Computed properties of Sn4PtS8Se2 (Cm)

The starting structure is that of SnS2 (P-3m1), with 1/5 of the Sn replaced by Pt and 1/5 of the S replaced by Se in one ordered arrangement.

Method
Structure relaxed by r2SCAN+D3(BJ) in our DFT code. Also run on that structure: the hybrid HSE06+D3(BJ) (our DFT code). Relaxed separately: rVV10 (our DFT code).

Computing times, on virtual CPUs of a shared AMD EPYC server
Method | k-points | One run
r2SCAN+D3(BJ) (our DFT code) | 7×3×7 | 2.2 min on 2 CPUs
r2SCAN+D3(BJ) (VASP) | 7×3×7 | not given
rVV10 (our DFT code) | 7×3×7 | 2.8 min on 1 CPU
OFR2 (VASP) | 7×3×7 | not given
r2SCAN+D3(BJ)-ATM (our DFT code) | 7×3×7 | 85 s on 2 CPUs
HSE06+D3(BJ) (our DFT code) | 4×2×4 | 1.8 min on 2 CPUs
HISS (our DFT code) | 4×2×4 | 1.9 min on 2 CPUs
One run is the wall time to compute the 15-atom cell from scratch, at fixed geometry with those k-points, plus any analysis of its bands, orbitals and charges, which differs between methods.

Spin-orbit coupling is left out of the properties listed below, though the crystal holds Pt. The formation energy's elemental references include the S8 molecule.

Properties
Band gap (eV): r2SCAN+D3(BJ) gives 1.46, HSE06+D3(BJ) gives 1.93, rVV10 gives 0.77
Formation energy (eV/atom): r2SCAN+D3(BJ) gives −0.554, rVV10 gives −0.456
Volume per atom (Å³): r2SCAN+D3(BJ) gives 23.06, rVV10 gives 23.59
Bulk modulus (GPa): rVV10 gives 37

In r2SCAN+D3(BJ) the gap is nearly direct; the valence edge is mainly Se p and S p; the conduction edge is mainly S p and Sn s.

Stability
At 0 K, the machine-learned potential PET-MAD-S 1.6+D3(BJ) finds no imaginary vibration in a supercell of 30 atoms.

Structure
The crystal is monoclinic (Cm). Its primitive cell in POSCAR format:
Sn4PtS8Se2
1.0
0 3.6721 0
-2.0521 0 8.5255
11.1038 -1.836 -0.2326
S Se Sn Pt
8 2 4 1
Direct
0.5857 0.0603 0.1713
0.6145 0.5381 0.2291
0.9847 0.2729 0.9695
0.0289 0.7287 0.0578
0.7807 0.6836 0.5614
0.8152 0.1254 0.6305
0.1728 0.8707 0.3457
0.2157 0.3246 0.4315
0.3893 0.4935 0.7786
0.4125 0.9023 0.825
0.0025 0.9973 0.005
0.4 0.1966 0.7999
0.799 0.4049 0.5979
0.1977 0.6015 0.3954
0.6007 0.7997 0.2014